Relaxed structures: TiPdGe

A uniaxial stress strained TiPdGe along [11-20]. Positive strain is tensile. The atoms and the rest of the lattice relaxed, so that the only stress is the imposed one.

TiPdGe (P-62m), relaxed in rev-vdW-DF2 (VASP):
{"group": "P-62m", "cell": {"a": 6.616, "c": 3.693}, "sites": [["Ge", "1a", 0, 0, 0], ["Ge", "2d", "1/3", "2/3", 0.5], ["Pd", "3g", 0, 0.74, 0.5], ["Ti", "3f", 0, 0.4114, 0]]}

TiPdGe (P-62m), relaxed in N12 (VASP):
{"group": "P-62m", "cell": {"a": 6.577, "c": 3.643}, "sites": [["Ge", "1a", 0, 0, 0], ["Ge", "2d", "1/3", "2/3", 0.5], ["Pd", "3g", 0, 0.7409, 0.5], ["Ti", "3f", 0, 0.4117, 0]]}

TiPdGe (P-62m), relaxed in MS2 (VASP):
{"group": "P-62m", "cell": {"a": 6.569, "c": 3.694}, "sites": [["Ge", "1a", 0, 0, 0], ["Ge", "2d", "1/3", "2/3", 0.5], ["Pd", "3g", 0, 0.7412, 0.5], ["Ti", "3f", 0, 0.4125, 0]]}

TiPdGe (P-62m), -1% uniaxial strain along [11-20], relaxed in r2SCAN (our DFT code):
{"group": "Amm2", "cell": {"a": 3.738, "b": 11.437, "c": 6.527}, "sites": [["Ge", "2a", 0, 0, 0.9996], ["Ge", "4e", 0.5, 0.1664, 0.4998], ["Pd", "2b", 0.5, 0, 0.2586], ["Pd", "4e", 0.5, 0.1299, 0.8719], ["Ti", "2a", 0, 0, 0.5867], ["Ti", "4d", 0, 0.2065, 0.2058]]}

TiPdGe (P-62m), -1% uniaxial strain along [11-20], relaxed in N12 (VASP):
{"group": "Amm2", "cell": {"a": 3.667, "b": 11.4, "c": 6.511}, "sites": [["Ge", "2a", 0, 0, 0.9998], ["Ge", "4e", 0.5, 0.1667, 0.4997], ["Pd", "2b", 0.5, 0, 0.2584], ["Pd", "4e", 0.5, 0.1294, 0.8718], ["Ti", "2a", 0, 0, 0.5871], ["Ti", "4d", 0, 0.2064, 0.2059]]}

TiPdGe (P-62m), -1% uniaxial strain along [11-20], relaxed in HSE06 (our DFT code):
{"group": "Amm2", "cell": {"a": 3.699, "b": 11.45, "c": 6.534}, "sites": [["Ge", "2a", 0, 0, 0.9996], ["Ge", "4e", 0.5, 0.1665, 0.4997], ["Pd", "2b", 0.5, 0, 0.2601], ["Pd", "4e", 0.5, 0.1305, 0.871], ["Ti", "2a", 0, 0, 0.588], ["Ti", "4d", 0, 0.2059, 0.2054]]}

TiPdGe (P-62m), -0.5% uniaxial strain along [11-20], relaxed in r2SCAN (our DFT code):
{"group": "Amm2", "cell": {"a": 3.727, "b": 11.428, "c": 6.56}, "sites": [["Ge", "2a", 0, 0, 0.9998], ["Ge", "4e", 0.5, 0.1665, 0.4999], ["Pd", "2b", 0.5, 0, 0.2591], ["Pd", "4e", 0.5, 0.1298, 0.8711], ["Ti", "2a", 0, 0, 0.5874], ["Ti", "4d", 0, 0.2062, 0.2059]]}

TiPdGe (P-62m), -0.5% uniaxial strain along [11-20], relaxed in PBEsol (our DFT code):
{"group": "Amm2", "cell": {"a": 3.698, "b": 11.358, "c": 6.52}, "sites": [["Ge", "2a", 0, 0, 0.9998], ["Ge", "4e", 0.5, 0.1666, 0.4999], ["Pd", "2b", 0.5, 0, 0.2581], ["Pd", "4e", 0.5, 0.1293, 0.8715], ["Ti", "2a", 0, 0, 0.5868], ["Ti", "4d", 0, 0.2066, 0.2062]]}

TiPdGe (P-62m), -0.5% uniaxial strain along [11-20], relaxed in N12 (VASP):
{"group": "Amm2", "cell": {"a": 3.655, "b": 11.396, "c": 6.544}, "sites": [["Ge", "2a", 0, 0, 0.9998], ["Ge", "4e", 0.5, 0.1666, 0.4999], ["Pd", "2b", 0.5, 0, 0.2587], ["Pd", "4e", 0.5, 0.1295, 0.8711], ["Ti", "2a", 0, 0, 0.5877], ["Ti", "4d", 0, 0.2061, 0.2059]]}

TiPdGe (P-62m), -0.5% uniaxial strain along [11-20], relaxed in HSE06 (our DFT code):
{"group": "Amm2", "cell": {"a": 3.689, "b": 11.44, "c": 6.567}, "sites": [["Ge", "2a", 0, 0, 0.9998], ["Ge", "4e", 0.5, 0.1666, 0.4998], ["Pd", "2b", 0.5, 0, 0.2605], ["Pd", "4e", 0.5, 0.1305, 0.8703], ["Ti", "2a", 0, 0, 0.5885], ["Ti", "4d", 0, 0.2057, 0.2055]]}

TiPdGe (P-62m), +0.5% uniaxial strain along [11-20], relaxed in r2SCAN (our DFT code):
{"group": "Amm2", "cell": {"a": 3.705, "b": 11.413, "c": 6.626}, "sites": [["Ge", "2a", 0, 0, 0.0002], ["Ge", "4e", 0.5, 0.1668, 0.5001], ["Pd", "2b", 0.5, 0, 0.2601], ["Pd", "4e", 0.5, 0.1298, 0.8694], ["Ti", "2a", 0, 0, 0.5888], ["Ti", "4d", 0, 0.2057, 0.206]]}

TiPdGe (P-62m), +0.5% uniaxial strain along [11-20], relaxed in PBEsol (our DFT code):
{"group": "Amm2", "cell": {"a": 3.676, "b": 11.344, "c": 6.586}, "sites": [["Ge", "2a", 0, 0, 0.0002], ["Ge", "4e", 0.5, 0.1668, 0.5001], ["Pd", "2b", 0.5, 0, 0.2591], ["Pd", "4e", 0.5, 0.1293, 0.8699], ["Ti", "2a", 0, 0, 0.5881], ["Ti", "4d", 0, 0.206, 0.2063]]}

TiPdGe (P-62m), +0.5% uniaxial strain along [11-20], relaxed in N12 (VASP):
{"group": "Amm2", "cell": {"a": 3.632, "b": 11.388, "c": 6.61}, "sites": [["Ge", "2a", 0, 0, 0.0002], ["Ge", "4e", 0.5, 0.1667, 0.5001], ["Pd", "2b", 0.5, 0, 0.2595], ["Pd", "4e", 0.5, 0.1297, 0.8698], ["Ti", "2a", 0, 0, 0.5888], ["Ti", "4d", 0, 0.2056, 0.2058]]}

TiPdGe (P-62m), +0.5% uniaxial strain along [11-20], relaxed in HSE06 (our DFT code):
{"group": "Amm2", "cell": {"a": 3.669, "b": 11.424, "c": 6.633}, "sites": [["Ge", "2a", 0, 0, 0.0002], ["Ge", "4e", 0.5, 0.1668, 0.5001], ["Pd", "2b", 0.5, 0, 0.2614], ["Pd", "4e", 0.5, 0.1304, 0.8688], ["Ti", "2a", 0, 0, 0.5895], ["Ti", "4d", 0, 0.2053, 0.2055]]}

TiPdGe (P-62m), +1% uniaxial strain along [11-20], relaxed in r2SCAN (our DFT code):
{"group": "Amm2", "cell": {"a": 3.695, "b": 11.405, "c": 6.659}, "sites": [["Ge", "2a", 0, 0, 0.0005], ["Ge", "4e", 0.5, 0.1669, 0.5002], ["Pd", "2b", 0.5, 0, 0.2606], ["Pd", "4e", 0.5, 0.1297, 0.8686], ["Ti", "2a", 0, 0, 0.5894], ["Ti", "4d", 0, 0.2054, 0.206]]}

TiPdGe (P-62m), +1% uniaxial strain along [11-20], relaxed in PBEsol (our DFT code):
{"group": "Amm2", "cell": {"a": 3.664, "b": 11.339, "c": 6.619}, "sites": [["Ge", "2a", 0, 0, 0.0005], ["Ge", "4e", 0.5, 0.1669, 0.5002], ["Pd", "2b", 0.5, 0, 0.2597], ["Pd", "4e", 0.5, 0.1293, 0.8691], ["Ti", "2a", 0, 0, 0.5888], ["Ti", "4d", 0, 0.2057, 0.2063]]}

TiPdGe (P-62m), +1% uniaxial strain along [11-20], relaxed in rev-vdW-DF2 (VASP):
{"group": "Amm2", "cell": {"a": 3.67, "b": 11.448, "c": 6.682}, "sites": [["Ge", "2a", 0, 0, 0.0007], ["Ge", "4e", 0.5, 0.167, 0.5002], ["Pd", "2b", 0.5, 0, 0.2613], ["Pd", "4e", 0.5, 0.13, 0.8682], ["Ti", "2a", 0, 0, 0.59], ["Ti", "4d", 0, 0.2052, 0.2057]]}

TiPdGe (P-62m), +1% uniaxial strain along [11-20], relaxed in N12 (VASP):
{"group": "Amm2", "cell": {"a": 3.62, "b": 11.385, "c": 6.643}, "sites": [["Ge", "2a", 0, 0, 0.0003], ["Ge", "4e", 0.5, 0.1667, 0.5003], ["Pd", "2b", 0.5, 0, 0.26], ["Pd", "4e", 0.5, 0.1298, 0.8691], ["Ti", "2a", 0, 0, 0.5894], ["Ti", "4d", 0, 0.2054, 0.2058]]}

TiPdGe (P-62m), +1% uniaxial strain along [11-20], relaxed in MS2 (VASP):
{"group": "Amm2", "cell": {"a": 3.672, "b": 11.366, "c": 6.636}, "sites": [["Ge", "2a", 0, 0, 0.0006], ["Ge", "4e", 0.5, 0.1669, 0.5002], ["Pd", "2b", 0.5, 0, 0.2599], ["Pd", "4e", 0.5, 0.1294, 0.8691], ["Ti", "2a", 0, 0, 0.5889], ["Ti", "4d", 0, 0.206, 0.2061]]}

TiPdGe (P-62m), +1% uniaxial strain along [11-20], relaxed in HSE06 (our DFT code):
{"group": "Amm2", "cell": {"a": 3.659, "b": 11.416, "c": 6.666}, "sites": [["Ge", "2a", 0, 0, 0.0005], ["Ge", "4e", 0.5, 0.1669, 0.5003], ["Pd", "2b", 0.5, 0, 0.2619], ["Pd", "4e", 0.5, 0.1304, 0.868], ["Ti", "2a", 0, 0, 0.59], ["Ti", "4d", 0, 0.2051, 0.2055]]}

TiPdGe (P-62m), +1% uniaxial strain along [11-20], other dimensions held, relaxed in r2SCAN (our DFT code):
{"group": "Amm2", "cell": {"a": 3.717, "b": 11.419, "c": 6.659}, "sites": [["Ge", "2a", 0, 0, 0.0004], ["Ge", "4e", 0.5, 0.1669, 0.5002], ["Pd", "2b", 0.5, 0, 0.2603], ["Pd", "4e", 0.5, 0.1296, 0.8688], ["Ti", "2a", 0, 0, 0.589], ["Ti", "4d", 0, 0.2056, 0.2061]]}

TiPdGe (P-62m), +1% uniaxial strain along [11-20], other dimensions held, relaxed in PBEsol (our DFT code):
{"group": "Amm2", "cell": {"a": 3.687, "b": 11.35, "c": 6.619}, "sites": [["Ge", "2a", 0, 0, 0.0003], ["Ge", "4e", 0.5, 0.1668, 0.5002], ["Pd", "2b", 0.5, 0, 0.2592], ["Pd", "4e", 0.5, 0.1292, 0.8694], ["Ti", "2a", 0, 0, 0.5883], ["Ti", "4d", 0, 0.206, 0.2065]]}

TiPdGe (P-62m), +1% uniaxial strain along [11-20], other dimensions held, relaxed in N12 (VASP):
{"group": "Amm2", "cell": {"a": 3.643, "b": 11.391, "c": 6.643}, "sites": [["Ge", "2a", 0, 0, 0.0004], ["Ge", "4e", 0.5, 0.1667, 0.5002], ["Pd", "2b", 0.5, 0, 0.2595], ["Pd", "4e", 0.5, 0.1295, 0.8694], ["Ti", "2a", 0, 0, 0.5889], ["Ti", "4d", 0, 0.2056, 0.206]]}

TiPdGe (P-62m), +1% uniaxial strain along [11-20], other dimensions held, relaxed in HSE06 (our DFT code):
{"group": "Amm2", "cell": {"a": 3.679, "b": 11.431, "c": 6.666}, "sites": [["Ge", "2a", 0, 0, 0.0004], ["Ge", "4e", 0.5, 0.1669, 0.5002], ["Pd", "2b", 0.5, 0, 0.2617], ["Pd", "4e", 0.5, 0.1303, 0.8683], ["Ti", "2a", 0, 0, 0.5896], ["Ti", "4d", 0, 0.2053, 0.2056]]}
